Relaxed structures: Hf5IrGa2

One point defect at a time was put into Hf5IrGa2: Ga vacancy; Hf vacancy (4-fold site); Hf vacancy (6-fold site). The perfect cell has 32 atoms. Its lattice was held, and the atoms relaxed.

Hf5IrGa2 (Fmmm), relaxed in r2SCAN:
{"group": "Fmmm", "cell": {"a": 9.737, "b": 9.737, "c": 12.975}, "sites": [["Ga", "8g", 0.1283, 0, 0.5], ["Ga", "8h", 0, 0.1282, 0], ["Hf", "8e", 0.25, 0.25, 0], ["Hf", "16m", 0, 0.1696, 0.3489], ["Hf", "16n", 0.1693, 0, 0.1513], ["Ir", "8f", 0.25, 0.25, 0.25]]}

Hf5IrGa2 (Fmmm), relaxed in PBEsol:
{"group": "Fmmm", "cell": {"a": 9.68, "b": 9.68, "c": 12.819}, "sites": [["Ga", "8g", 0.1291, 0, 0.5], ["Ga", "8h", 0, 0.1292, 0], ["Hf", "8e", 0.25, 0.25, 0], ["Hf", "16m", 0, 0.168, 0.3481], ["Hf", "16n", 0.168, 0, 0.1518], ["Ir", "8f", 0.25, 0.25, 0.25]]}

A neutral Ga vacancy in Hf5IrGa2 (Fmmm), 32-atom cell, relaxed in r2SCAN:
{"group": "Cmm2", "cell": {"a": 9.737, "b": 12.975, "c": 9.737}, "sites": [["Ga", "2a", 0, 0, 0.1158], ["Ga", "2a", 0, 0, 0.3753], ["Ga", "2b", 0, 0.5, 0.6408], ["Ga", "4d", 0.1282, 0.5, 0.2498], ["Ga", "4d", 0.1285, 0, 0.7526], ["Hf", "4d", 0.2218, 0.5, 0.9867], ["Hf", "4d", 0.2473, 0.5, 0.5049], ["Hf", "4e", 0, 0.148, 0.5796], ["Hf", "4e", 0, 0.1487, 0.9206], ["Hf", "4e", 0, 0.3369, 0.0959], ["Hf", "4e", 0, 0.3463, 0.4204], ["Hf", "8f", 0.1675, 0.3436, 0.7449], ["Hf", "8f", 0.1697, 0.1499, 0.2498], ["Ir", "4c", 0.25, 0.25, 0.5051], ["Ir", "4c", 0.25, 0.25, 0.9894]]}

A neutral Ga vacancy in Hf5IrGa2 (Fmmm), 32-atom cell, relaxed in PBEsol:
{"group": "Cmm2", "cell": {"a": 9.68, "b": 12.819, "c": 9.68}, "sites": [["Ga", "2a", 0, 0, 0.114], ["Ga", "2a", 0, 0, 0.3758], ["Ga", "2b", 0, 0.5, 0.6396], ["Ga", "4d", 0.129, 0.5, 0.2499], ["Ga", "4d", 0.1291, 0, 0.7528], ["Hf", "4d", 0.2213, 0.5, 0.9865], ["Hf", "4d", 0.2478, 0.5, 0.5043], ["Hf", "4e", 0, 0.1488, 0.5809], ["Hf", "4e", 0, 0.1502, 0.9189], ["Hf", "4e", 0, 0.3372, 0.0965], ["Hf", "4e", 0, 0.3463, 0.4197], ["Hf", "8f", 0.1658, 0.3436, 0.7457], ["Hf", "8f", 0.1683, 0.1506, 0.2504], ["Ir", "4c", 0.25, 0.25, 0.5031], ["Ir", "4c", 0.25, 0.25, 0.9909]]}

A neutral Hf vacancy (4-fold site) in Hf5IrGa2 (Fmmm), 32-atom cell, relaxed in r2SCAN:
{"group": "C2/m", "cell": {"a": 9.737, "b": 12.975, "c": 9.737, "beta": 90.0}, "sites": [["Ga", "4i", 0.1129, 0, 0.7589], ["Ga", "4i", 0.1265, 0.5, 0.2471], ["Ga", "4i", 0.2414, 0, 0.1166], ["Ga", "4i", 0.2473, 0, 0.3768], ["Hf", "2b", 0, 0.5, 0], ["Hf", "2c", 0, 0, 0.5], ["Hf", "2d", 0, 0.5, 0.5], ["Hf", "8j", 0.0804, 0.3496, 0.7441], ["Hf", "8j", 0.0846, 0.1545, 0.2438], ["Hf", "8j", 0.2371, 0.1532, 0.9178], ["Hf", "8j", 0.25, 0.152, 0.5834], ["Ir", "4g", 0, 0.2577, 0], ["Ir", "4h", 0, 0.2516, 0.5]]}

A neutral Hf vacancy (4-fold site) in Hf5IrGa2 (Fmmm), 32-atom cell, relaxed in PBEsol:
{"group": "C2/m", "cell": {"a": 9.68, "b": 12.819, "c": 9.68, "beta": 90.0}, "sites": [["Ga", "4i", 0.1072, 0, 0.7636], ["Ga", "4i", 0.128, 0.5, 0.2473], ["Ga", "4i", 0.2371, 0, 0.1132], ["Ga", "4i", 0.2476, 0, 0.3769], ["Hf", "2b", 0, 0.5, 0], ["Hf", "2c", 0, 0, 0.5], ["Hf", "2d", 0, 0.5, 0.5], ["Hf", "8j", 0.0809, 0.3503, 0.7451], ["Hf", "8j", 0.088, 0.1574, 0.2469], ["Hf", "8j", 0.2363, 0.1551, 0.9155], ["Hf", "8j", 0.246, 0.1521, 0.5846], ["Ir", "4g", 0, 0.2585, 0], ["Ir", "4h", 0, 0.2519, 0.5]]}

A neutral Hf vacancy (6-fold site) in Hf5IrGa2 (Fmmm), 32-atom cell, relaxed in r2SCAN:
31
Lattice="-3.4427 3.4427 -6.4875 3.4427 -3.4427 -6.4875 -6.8854 -6.8854 0" pbc="T T T"
Hf -3.582 -3.351 -12.521
Hf -4.65 -5.842 -11.026
Hf -2.059 -1.014 -11.045
Ir -6.855 -6.756 -9.756
Ir -3.405 -3.632 -9.742
Hf -4.665 -1.222 -8.751
Hf -4.581 -8.024 -8.488
Hf -1.309 -2.385 -8.46
Hf -2.349 1.094 -8.515
Hf -2.251 -5.694 -8.376
Hf -5.604 -4.636 -8.396
Ga 0.926 -2.517 -6.576
Hf -0.022 0.018 -6.625
Ga -2.588 -7.767 -6.485
Ga -4.325 -6.031 -6.485
Ga -7.76 -4.317 -6.539
Ga -5.922 -2.48 -6.55
Ga -2.635 -0.946 -6.547
Ga -4.388 0.807 -6.547
Ga -0.806 -4.248 -6.394
Hf -3.351 -3.582 -6.034
Hf -1.014 -2.059 -4.557
Hf -2.304 1.139 -4.558
Hf -4.581 -8.023 -4.543
Hf -5.842 -4.65 -4.538
Hf -4.567 -1.124 -4.483
Ir -6.756 -6.855 -3.269
Ir -3.632 -3.405 -3.255
Hf -2.385 -1.309 -1.973
Hf -4.636 -5.604 -1.909
Hf 0.018 -0.022 -0.138

A neutral Hf vacancy (6-fold site) in Hf5IrGa2 (Fmmm), 32-atom cell, relaxed in PBEsol:
31
Lattice="-3.4224 3.4224 -6.4093 3.4224 -3.4224 -6.4093 -6.8449 -6.8449 0" pbc="T T T"
Hf -3.544 -3.346 -12.411
Hf -4.591 -5.804 -10.875
Hf -2.065 -1.016 -10.902
Ir -6.819 -6.735 -9.641
Ir -3.387 -3.582 -9.619
Hf -4.636 -1.213 -8.654
Hf -4.559 -7.981 -8.388
Hf -1.271 -2.372 -8.366
Hf -2.327 1.096 -8.404
Hf -2.245 -5.668 -8.284
Hf -5.599 -4.604 -8.306
Ga -7.72 -4.297 -6.457
Ga -5.885 -2.462 -6.477
Ga 0.919 -2.503 -6.488
Ga -2.615 -0.943 -6.482
Hf -0.018 0.016 -6.514
Ga -4.366 0.807 -6.482
Ga -2.565 -7.727 -6.404
Ga -4.304 -5.988 -6.404
Ga -0.817 -4.24 -6.314
Hf -3.346 -3.544 -6.002
Hf -4.547 -7.969 -4.477
Hf -5.804 -4.591 -4.465
Hf -1.016 -2.065 -4.493
Hf -2.304 1.118 -4.492
Hf -4.538 -1.116 -4.431
Ir -6.735 -6.819 -3.232
Ir -3.582 -3.387 -3.21
Hf -2.372 -1.271 -1.957
Hf -4.604 -5.599 -1.897
Hf 0.016 -0.018 -0.104
